Relaxed structures: W3Mo5N4

One point defect at a time was put into W3Mo5N4: N vacancy (site 2 of 4); Mo vacancy (site 2 of 5); W vacancy (site 1 of 3). The perfect cell has 24 atoms. Its lattice was held, and the atoms relaxed.

W3Mo5N4 (Pmm2), relaxed in r2SCAN (VASP):
{"group": "Pmm2", "cell": {"a": 4.272, "b": 4.288, "c": 7.881}, "sites": [["Mo", "1a", 0, 0, 0.484], ["Mo", "1b", 0, 0.5, 0.2674], ["Mo", "1b", 0, 0.5, 0.7322], ["Mo", "1c", 0.5, 0, 0.2346], ["Mo", "1d", 0.5, 0.5, 0.5145], ["N", "1a", 0, 0, 0.7496], ["N", "1b", 0, 0.5, 0.0003], ["N", "1c", 0.5, 0, 0.5014], ["N", "1d", 0.5, 0.5, 0.2491], ["W", "1a", 0, 0, 0.0162], ["W", "1c", 0.5, 0, 0.7675], ["W", "1d", 0.5, 0.5, 0.9832]]}

W3Mo5N4 (Pmm2), relaxed in PBEsol (VASP):
{"group": "Pmm2", "cell": {"a": 4.232, "b": 4.244, "c": 7.908}, "sites": [["Mo", "1a", 0, 0, 0.2417], ["Mo", "1b", 0, 0.5, 0.507], ["Mo", "1c", 0.5, 0, 0.4876], ["Mo", "1d", 0.5, 0.5, 0.2643], ["Mo", "1d", 0.5, 0.5, 0.7348], ["N", "1a", 0, 0, 0.5044], ["N", "1b", 0, 0.5, 0.2454], ["N", "1c", 0.5, 0, 0.7503], ["N", "1d", 0.5, 0.5, 0], ["W", "1a", 0, 0, 0.7667], ["W", "1b", 0, 0.5, 0.9832], ["W", "1c", 0.5, 0, 0.0146]]}

A neutral N vacancy (site 2 of 4) in W3Mo5N4 (Pmm2), 24-atom cell, relaxed in r2SCAN (VASP):
23
Lattice="-4.2722 4.2879 0 -4.2722 -4.2879 0 4.2722 0 7.8812" pbc="T T T"
N -2.136 -2.144 0.002
N -2.136 2.144 0.002
W -6.403 0 0.195
W -2.142 0 0.195
N -4.272 -2.147 1.901
Mo -4.272 0 1.89
N -4.272 2.147 1.901
Mo 0 0 1.964
Mo -2.136 -2.144 2.135
Mo -2.136 2.144 2.135
Mo -2.083 0 3.875
Mo 2.083 0 3.875
Mo 0 -2.102 3.989
N -4.272 0 3.966
Mo 0 2.102 3.989
Mo -2.136 -2.144 5.742
Mo -2.136 2.144 5.742
W 0 0 5.905
W -4.272 0 6.025
N -2.139 0 5.969
N 2.139 0 5.969
W 0 -2.147 7.68
W 0 2.147 7.68

A neutral N vacancy (site 2 of 4) in W3Mo5N4 (Pmm2), 24-atom cell, relaxed in PBEsol (VASP):
23
Lattice="-4.232 4.2438 0 -4.232 -4.2438 0 4.232 0 7.9078" pbc="T T T"
N -2.116 -2.122 0.001
N -2.116 2.122 0.001
W -6.35 0 0.168
W -2.114 0 0.168
N -4.232 -2.128 1.922
Mo -4.232 0 1.919
N -4.232 2.128 1.922
Mo 0 0 1.982
Mo -2.116 -2.122 2.119
Mo -2.116 2.122 2.119
Mo -2.067 0 3.895
Mo 2.067 0 3.895
Mo 0 -2.082 3.994
N -4.232 0 3.975
Mo 0 2.082 3.994
Mo -2.116 -2.122 5.785
Mo -2.116 2.122 5.785
W 0 0 5.917
W -4.232 0 6.026
N -2.115 0 5.974
N 2.115 0 5.974
W 0 -2.12 7.734
W 0 2.12 7.734

A neutral Mo vacancy (site 2 of 5) in W3Mo5N4 (Pmm2), 24-atom cell, relaxed in r2SCAN (VASP):
23
Lattice="-4.2722 4.2879 0 -4.2722 -4.2879 0 4.2722 0 7.8812" pbc="T T T"
N -2.136 -2.144 0.011
N -2.136 2.144 0.011
W -6.339 0 0.107
W -2.206 0 0.107
N -4.272 -2.169 1.933
N -4.272 2.169 1.933
Mo -4.272 0 1.977
Mo -2.136 -2.144 2.101
Mo -2.136 2.144 2.101
Mo -6.453 0 3.776
Mo -2.091 0 3.776
Mo 0 -2.12 3.956
N -4.272 0 4.046
N 0 0 3.964
Mo 0 2.12 3.956
Mo -2.136 -2.144 5.775
Mo -2.136 2.144 5.775
N -2.144 0 5.875
N 2.144 0 5.875
W -4.272 0 6.122
W 0 0 6.093
W 0 -2.127 7.763
W 0 2.127 7.763

A neutral Mo vacancy (site 2 of 5) in W3Mo5N4 (Pmm2), 24-atom cell, relaxed in PBEsol (VASP):
23
Lattice="-4.232 4.2438 0 -4.232 -4.2438 0 4.232 0 7.9078" pbc="T T T"
W -6.302 0 0.106
W -2.162 0 0.106
N -4.232 -2.155 1.951
Mo -4.232 0 2.003
N -4.232 2.155 1.951
Mo -2.116 -2.122 2.071
Mo -2.116 2.122 2.071
Mo -6.395 0 3.824
Mo -2.069 0 3.824
Mo 0 -2.107 3.958
N 0 0 3.956
Mo 0 2.107 3.958
N -4.232 0 4.056
Mo -2.116 -2.122 5.802
Mo -2.116 2.122 5.802
N -2.121 0 5.912
N 2.121 0 5.912
W -4.232 0 6.122
W 0 0 6.094
W 0 -2.112 7.812
W 0 2.112 7.812
N -2.116 -2.122 7.897
N -2.116 2.122 7.897

A neutral W vacancy (site 1 of 3) in W3Mo5N4 (Pmm2), 24-atom cell, relaxed in r2SCAN (VASP):
23
Lattice="-4.2722 4.2879 0 -4.2722 -4.2879 0 4.2722 0 7.8812" pbc="T T T"
N -2.136 -2.148 0.027
N -2.136 2.148 0.027
W -2.136 0 0.051
N -4.272 -2.144 1.91
Mo -4.166 0 1.909
Mo -0.106 0 1.909
N -4.272 2.144 1.91
Mo -2.136 -2.107 2.096
Mo -2.136 2.107 2.096
Mo -6.408 0 3.783
Mo -2.136 0 3.773
Mo 0 -2.144 4.005
N -4.274 0 4.005
N 0.001 0 4.005
Mo 0 2.144 4.005
Mo -2.136 -2.12 5.85
Mo -2.136 2.12 5.85
N -2.136 0 5.9
N 2.136 0 5.854
W -4.219 0 6.085
W -0.053 0 6.085
W 0 -2.144 7.72
W 0 2.144 7.72

A neutral W vacancy (site 1 of 3) in W3Mo5N4 (Pmm2), 24-atom cell, relaxed in PBEsol (VASP):
23
Lattice="-4.232 4.2438 0 -4.232 -4.2438 0 4.232 0 7.9078" pbc="T T T"
N -6.348 -2.099 0.023
W -2.116 0 0.036
N -6.348 2.099 0.023
N -4.232 -2.122 1.918
Mo -4.138 0 1.939
Mo -0.094 0 1.939
N -4.232 2.122 1.918
Mo -2.116 -2.09 2.079
Mo -2.116 2.09 2.079
Mo -6.348 0 3.817
Mo -2.116 0 3.809
Mo 0 -2.122 3.993
N -4.232 0 4.013
N 0 0 4.013
Mo 0 2.122 3.993
Mo -2.116 -2.102 5.886
N -2.116 0 5.933
N 2.116 0 5.873
Mo -2.116 2.102 5.886
W -4.182 0 6.084
W -0.05 0 6.084
W 0 -2.122 7.764
W 0 2.122 7.764
